MgNi3C2 (P6422)

The starting structure is that of MgNi3B2 (P6422), with B replaced by C.

VASP relaxed the atoms and the lattice in PBE, with PBE PAW potentials (C, Mg, Ni_pv), a 520 eV cutoff, Gaussian smearing of 0.1 eV and 7×7×3 k-points along the computed cell's own vectors. The spins are collinear and spin–orbit coupling is left out, so no moment has an orbital part. An atom's moment is the part within a sphere round it, so the atoms' moments needn't add up to the cell's.

Computing times, on virtual CPUs of a shared server
Method | k-points | Work | Runs | Total CPU time
PBE (VASP) | 7×7×3 | 1 cell of 18 atoms, relaxed | 4 | 84 min
A total includes any relaxation, mostly from another method's geometry, and further runs for band edges, spin states, other properties or references, whose cells and meshes can differ.

A machine-learned potential finds that the relaxed structure, once disturbed, distorts and gains about 53 meV per atom or more. The PBE formation energy is against the pure elements, each relaxed by the same method, and has no fitted corrections. In a test on known compounds, such values lay typically 0.05 eV per atom from measured enthalpies, and over 0.18 in one case of ten.

The crystal is hexagonal, P6422 (No. 181), with a = 4.739 Å, c = 8.934 Å. These and the sites are of the conventional cell, and the computed one has 18 atoms.

Element | Site | Position | Spin moment in PBE (μB)
C | 6i | 0.5895, 0.1790, 0 | 0.00
Mg | 3a | 0, 0, 0 | 0.00
Ni | 6f | 0, 1/2, 0.1066 | 0.00
Ni | 3d | 1/2, 0, 1/2 | 0.00

Net spin moment of the 18-atom cell: PBE gives 0.00 μB
Formation energy: PBE gives 0.239 eV/atom
Volume: PBE gives 9.65 Å³ per atom

In PBE the state given has no atom with a moment of 0.1 μB or more, and no gap or one of under 0.1 eV. Its spins started with sizes of 1.5 μB on Ni. The crystal was first relaxed from a start with parallel spins, and two other patterns of signs were then tried at that geometry. Both ended with much the same moments as the first. An order that wasn't tried may lie lower. The relaxation kept the symmetry of the atoms and their starting spins. Any distortions of under 0.02 Å were then averaged out.

As the formation energy is positive, the crystal is unstable against its elements in this method.